Relaxed structures: Ag2CuSbTe4

Films of Ag2CuSbTe4 with (100) faces were cut to different thicknesses. Each has the bulk's composition, and bare surfaces. Indices refer to the conventional cell of the ordered crystal (I-42m). The in-plane lattice was held at the bulk's, and all atoms relaxed.

The (100) surface of Ag2CuSbTe4 (I-42m), 6.2 Å film, relaxed in r2SCAN:
16
Lattice="12.9108 0 0 0 6.2296 0 0 0 18.9266" pbc="T T F"
Te 7.16 1.194 6.25
Te 5.751 5.035 6.25
Cu 6.455 3.115 7.932
Sb 0 3.115 8.046
Ag 8.257 1.085 8.821
Ag 4.654 5.144 8.821
Te 11.145 1.382 9.473
Te 4.69 1.732 9.453
Te 8.221 4.497 9.453
Te 1.765 4.847 9.473
Ag 1.801 2.029 10.105
Ag 11.109 4.2 10.105
Sb 6.455 0 10.881
Cu 0 0 10.995
Te 0.704 1.92 12.676
Te 12.206 4.309 12.676

The (100) surface of Ag2CuSbTe4 (I-42m), 6.2 Å film, relaxed in PBEsol:
16
Lattice="12.5982 0 0 0 6.2013 0 0 0 18.9266" pbc="T T F"
Te 6.993 1.202 6.256
Te 5.605 5 6.256
Cu 6.299 3.101 7.923
Sb 0 3.101 8.152
Ag 8.074 1.095 8.786
Ag 4.524 5.107 8.786
Te 4.513 1.717 9.352
Te 8.085 4.484 9.352
Te 10.812 1.384 9.574
Te 1.786 4.818 9.574
Ag 1.775 2.006 10.141
Ag 10.823 4.195 10.141
Sb 6.299 0 10.775
Cu 0 0 11.004
Te 0.694 1.899 12.67
Te 11.904 4.302 12.67

The (100) surface of Ag2CuSbTe4 (I-42m), 9.3 Å film, relaxed in r2SCAN:
24
Lattice="12.9108 0 0 0 6.2296 0 0 0 22.0271" pbc="T T F"
Te 7.171 1.216 6.311
Te 5.74 5.014 6.311
Sb 0 3.115 7.802
Cu 6.455 3.115 7.997
Ag 9.014 0.807 8.27
Ag 3.896 5.422 8.27
Te 4.808 1.646 9.418
Te 8.103 4.584 9.418
Te 11.438 1.474 9.453
Te 1.473 4.755 9.453
Cu 0 0 11.014
Sb 6.455 0 11.014
Ag 3.083 3.115 11.014
Ag 9.828 3.115 11.014
Te 1.473 1.474 12.574
Te 8.103 1.646 12.609
Te 4.808 4.584 12.609
Te 11.438 4.755 12.574
Ag 3.896 0.807 13.757
Ag 9.014 5.422 13.757
Cu 6.455 3.115 14.03
Sb 0 3.115 14.225
Te 5.74 1.216 15.716
Te 7.171 5.014 15.716

The (100) surface of Ag2CuSbTe4 (I-42m), 9.3 Å film, relaxed in PBEsol:
24
Lattice="12.5982 0 0 0 6.2013 0 0 0 22.0271" pbc="T T F"
Te 7.002 1.221 6.347
Te 5.596 4.98 6.347
Sb 0 3.101 7.836
Cu 6.299 3.101 8.015
Ag 8.763 0.83 8.332
Ag 3.835 5.371 8.332
Te 4.663 1.637 9.386
Te 7.935 4.564 9.386
Te 11.139 1.471 9.5
Te 1.459 4.731 9.5
Cu 0 0 11.014
Sb 6.299 0 11.014
Ag 3.059 3.101 11.014
Ag 9.54 3.101 11.014
Te 1.459 1.471 12.527
Te 11.139 4.731 12.527
Te 7.935 1.637 12.641
Te 4.663 4.564 12.641
Ag 3.835 0.83 13.695
Ag 8.763 5.371 13.695
Cu 6.299 3.101 14.012
Sb 0 3.101 14.191
Te 5.596 1.221 15.68
Te 7.002 4.98 15.68

The (100) surface of Ag2CuSbTe4 (I-42m), 12.4 Å film, relaxed in r2SCAN:
32
Lattice="12.9108 0 0 0 6.2296 0 0 0 25.1276" pbc="T T F"
Te 7.225 1.18 6.346
Te 5.686 5.05 6.346
Sb 0 3.115 7.835
Cu 6.455 3.115 7.973
Ag 9.094 0.66 8.237
Ag 3.816 5.569 8.237
Te 11.455 1.426 9.44
Te 4.77 1.739 9.4
Te 8.141 4.491 9.4
Te 1.456 4.804 9.44
Sb 6.455 0 10.954
Ag 9.717 2.928 11.042
Ag 3.193 3.302 11.042
Cu 0 0 11.097
Te 1.55 1.56 12.413
Te 11.361 4.67 12.413
Te 8.005 1.555 12.715
Te 4.906 4.675 12.715
Cu 6.455 3.115 14.03
Ag 3.262 0.187 14.086
Ag 9.649 6.043 14.086
Sb 0 3.115 14.174
Te 11.225 1.376 15.727
Te 5 1.689 15.687
Te 7.911 4.541 15.687
Te 1.685 4.854 15.727
Ag 2.639 2.454 16.891
Ag 10.272 3.775 16.891
Cu 0 0 17.155
Sb 6.455 0 17.293
Te 0.769 1.935 18.781
Te 12.142 4.295 18.781

The (100) surface of Ag2CuSbTe4 (I-42m), 12.4 Å film, relaxed in PBEsol:
32
Lattice="12.5982 0 0 0 6.2013 0 0 0 25.1276" pbc="T T F"
Te 7.086 1.167 6.408
Te 5.512 5.035 6.408
Sb 0 3.101 7.893
Cu 6.299 3.101 7.964
Ag 8.902 0.621 8.287
Ag 3.696 5.58 8.287
Te 4.612 1.768 9.356
Te 7.986 4.434 9.356
Te 11.173 1.413 9.516
Te 1.425 4.788 9.516
Sb 6.299 0 10.9
Ag 9.463 2.932 11.057
Ag 3.136 3.269 11.057
Cu 0 0 11.154
Te 1.529 1.563 12.421
Te 11.069 4.638 12.421
Te 7.828 1.537 12.706
Te 4.77 4.664 12.706
Cu 6.299 3.101 13.973
Ag 3.164 0.169 14.07
Ag 9.435 6.033 14.07
Sb 0 3.101 14.228
Te 4.874 1.687 15.611
Te 7.724 4.514 15.611
Te 10.911 1.333 15.771
Te 1.687 4.868 15.771
Ag 2.603 2.479 16.841
Ag 9.995 3.722 16.841
Cu 0 0 17.163
Sb 6.299 0 17.235
Te 0.787 1.934 18.719
Te 11.812 4.267 18.719

The (100) surface of Ag2CuSbTe4 (I-42m), 15.5 Å film, relaxed in r2SCAN:
40
Lattice="12.9108 0 0 0 6.2296 0 0 0 28.2281" pbc="T T F"
Te 7.178 1.209 6.292
Te 5.733 5.021 6.292
Sb 0 3.115 7.811
Cu 6.455 3.115 7.974
Ag 9.021 0.78 8.241
Ag 3.89 5.449 8.241
Te 11.431 1.446 9.422
Te 4.813 1.652 9.405
Te 8.098 4.577 9.405
Te 1.48 4.784 9.422
Cu 0 0 11.039
Sb 6.455 0 11.045
Ag 9.736 3.012 10.989
Ag 3.175 3.218 10.989
Te 1.568 1.483 12.415
Te 11.343 4.746 12.415
Te 8.034 1.653 12.684
Te 4.877 4.577 12.684
Ag 3.169 0 14.114
Ag 9.742 0 14.114
Sb 0 3.115 14.114
Cu 6.455 3.115 14.114
Te 4.877 1.653 15.544
Te 8.034 4.577 15.544
Te 11.343 1.483 15.813
Te 1.568 4.746 15.813
Cu 0 0 17.19
Sb 6.455 0 17.183
Ag 3.175 3.012 17.239
Ag 9.736 3.218 17.239
Te 1.48 1.446 18.806
Te 8.098 1.652 18.823
Te 4.813 4.577 18.823
Te 11.431 4.784 18.806
Ag 3.89 0.78 19.987
Ag 9.021 5.449 19.987
Cu 6.455 3.115 20.255
Sb 0 3.115 20.417
Te 5.733 1.209 21.936
Te 7.178 5.021 21.936

The (100) surface of Ag2CuSbTe4 (I-42m), 15.5 Å film, relaxed in PBEsol:
40
Lattice="12.5982 0 0 0 6.2013 0 0 0 28.2281" pbc="T T F"
Te 7.015 1.213 6.332
Te 5.584 4.989 6.332
Sb 0 3.101 7.872
Cu 6.299 3.101 7.981
Ag 8.78 0.795 8.302
Ag 3.818 5.407 8.302
Te 4.68 1.644 9.375
Te 7.918 4.558 9.375
Te 11.125 1.45 9.499
Te 1.473 4.752 9.499
Ag 9.462 3.038 11.003
Ag 3.136 3.163 11.003
Cu 0 0 11.059
Sb 6.299 0 11.056
Te 1.562 1.453 12.406
Te 11.036 4.748 12.406
Te 7.871 1.67 12.712
Te 4.727 4.531 12.712
Ag 3.096 0 14.114
Ag 9.502 0 14.114
Sb 0 3.101 14.114
Cu 6.299 3.101 14.114
Te 4.727 1.67 15.516
Te 7.871 4.531 15.516
Te 11.036 1.453 15.822
Te 1.562 4.748 15.822
Cu 0 0 17.169
Sb 6.299 0 17.172
Ag 3.136 3.038 17.225
Ag 9.462 3.163 17.225
Te 1.473 1.45 18.729
Te 11.125 4.752 18.729
Te 7.918 1.644 18.853
Te 4.68 4.558 18.853
Ag 3.818 0.795 19.926
Ag 8.78 5.407 19.926
Cu 6.299 3.101 20.247
Sb 0 3.101 20.356
Te 5.584 1.213 21.896
Te 7.015 4.989 21.896
